Relaxed structures: ScInAl2O6

In ScInAl2O6, one Al atom in 8 (site 1 of 2) was replaced by Co, Zn or Pb. All runs used one cell of 40 atoms, in which the atoms and the lattice relaxed.

Co substituting for Al (site 1 of 2) in ScInAl2O6 (R3), 1 in 8, relaxed in PBEsol (VASP):
{"group": "R3", "cell": {"a": 10.228, "c": 13.194}, "sites": [["Al", "3a", 0, 0, 0.3494], ["Al", "9b", 0, 0.5001, 0.8525], ["Al", "9b", 0.1667, 0.8326, 0.6829], ["Co", "3a", 0, 0, 0.8472], ["In", "3a", 0, 0, 0.129], ["In", "9b", 0.0009, 0.5015, 0.1299], ["O", "9b", 0.0045, 0.307, 0.5919], ["O", "9b", 0.0054, 0.8086, 0.5911], ["O", "9b", 0.0068, 0.2019, 0.0885], ["O", "9b", 0.0082, 0.7033, 0.0875], ["O", "9b", 0.0241, 0.8626, 0.2571], ["O", "9b", 0.026, 0.159, 0.7549], ["O", "9b", 0.1727, 0.1439, 0.9225], ["O", "9b", 0.1743, 0.0354, 0.4218], ["Sc", "3a", 0, 0, 0.6349], ["Sc", "9b", 0.0008, 0.4992, 0.6325]]}

Zn substituting for Al (site 1 of 2) in ScInAl2O6 (R3), 1 in 8, spin-polarized, relaxed in PBEsol (VASP):
{"group": "R3", "cell": {"a": 10.264, "c": 13.392}, "sites": [["Al", "3a", 0, 0, 0.3501], ["Al", "9b", 0, 0.5003, 0.8523], ["Al", "9b", 0.1662, 0.8318, 0.6828], ["In", "3a", 0, 0, 0.132], ["In", "9b", 0.001, 0.501, 0.1318], ["O", "9b", 0.0035, 0.8098, 0.5896], ["O", "9b", 0.0055, 0.3112, 0.5881], ["O", "9b", 0.0077, 0.7012, 0.0891], ["O", "9b", 0.0084, 0.2006, 0.0866], ["O", "9b", 0.024, 0.1639, 0.7484], ["O", "9b", 0.0256, 0.8641, 0.2572], ["O", "9b", 0.1741, 0.0352, 0.4211], ["O", "9b", 0.1785, 0.6956, 0.5919], ["Sc", "3a", 0, 0, 0.6371], ["Sc", "9b", 0.1678, 0.3366, 0.9691], ["Zn", "3a", 0, 0, 0.8564]]}

Pb substituting for Al (site 1 of 2) in ScInAl2O6 (R3), 1 in 8, spin-polarized, relaxed in PBEsol (VASP):
{"group": "R3", "cell": {"a": 10.373, "c": 13.652}, "sites": [["Al", "3a", 0, 0, 0.3498], ["Al", "9b", 0.0001, 0.5004, 0.8538], ["Al", "9b", 0.0013, 0.5038, 0.3513], ["In", "3a", 0, 0, 0.135], ["In", "9b", 0.0088, 0.5052, 0.1335], ["O", "9b", 0.0077, 0.3172, 0.5829], ["O", "9b", 0.008, 0.197, 0.0825], ["O", "9b", 0.009, 0.7001, 0.091], ["O", "9b", 0.0173, 0.1668, 0.743], ["O", "9b", 0.0288, 0.8673, 0.2574], ["O", "9b", 0.1477, 0.6674, 0.2552], ["O", "9b", 0.1534, 0.6925, 0.5935], ["O", "9b", 0.1725, 0.0362, 0.4204], ["Pb", "3a", 0, 0, 0.865], ["Sc", "3a", 0, 0, 0.6355], ["Sc", "9b", 0.1695, 0.3447, 0.9737]]}
